Relaxed structures: PtSn4

Films of PtSn4 with (110) faces were cut to different thicknesses. Each has the bulk's composition, and bare surfaces. The in-plane lattice was held at the bulk's, and all atoms relaxed.

The (110) surface of PtSn4 (Ccce), 5.6 Å film, relaxed in PBEsol:
10
Lattice="6.4213 0 0 0 6.5262 0 0 0 18.1347" pbc="T T F"
Sn 4.877 5.075 6.722
Sn 1.173 1.728 7.663
Sn 1.31 5.162 7.742
Pt 3.294 3.363 8.023
Sn 4.318 0.954 8.443
Sn 5.314 4.191 9.692
Pt 6.338 1.782 10.111
Sn 1.9 6.51 10.393
Sn 2.038 3.417 10.471
Sn 4.755 0.07 11.413

The (110) surface of PtSn4 (Ccce), 8.4 Å film, relaxed in PBEsol:
15
Lattice="6.4213 0 0 0 6.5262 0 0 0 20.9309" pbc="T T F"
Sn 4.658 5.112 6.771
Sn 1.171 5.162 7.649
Sn 0.928 1.67 7.794
Pt 3.058 3.292 8.037
Sn 4.358 1.014 8.515
Sn 5.257 4.027 9.468
Sn 2.017 0.041 10.39
Pt 6.322 1.782 10.465
Sn 2.017 3.523 10.541
Sn 5.257 6.064 11.463
Sn 4.358 2.55 12.416
Pt 3.058 0.272 12.894
Sn 0.928 1.895 13.137
Sn 1.171 4.928 13.282
Sn 4.658 4.978 14.16

The (110) surface of PtSn4 (Ccce), 11.2 Å film, relaxed in PBEsol:
20
Lattice="6.4213 0 0 0 6.5262 0 0 0 23.7271" pbc="T T F"
Sn 4.883 5.056 6.707
Sn 1.412 5.018 7.443
Sn 1.266 1.481 7.943
Pt 3.338 3.224 7.99
Sn 4.571 0.918 8.568
Sn 5.539 4.031 9.418
Sn 2.143 3.535 10.393
Pt 0.047 1.714 10.511
Sn 2.211 6.506 10.563
Sn 5.29 6.026 11.558
Sn 4.342 2.483 12.169
Pt 3.164 0.269 13.216
Sn 1 2.003 13.164
Sn 1.068 4.974 13.334
Sn 4.093 4.478 14.309
Sn 5.061 1.064 15.159
Pt 6.294 5.285 15.737
Sn 1.945 0.501 15.784
Sn 1.798 3.491 16.285
Sn 4.749 3.453 17.02
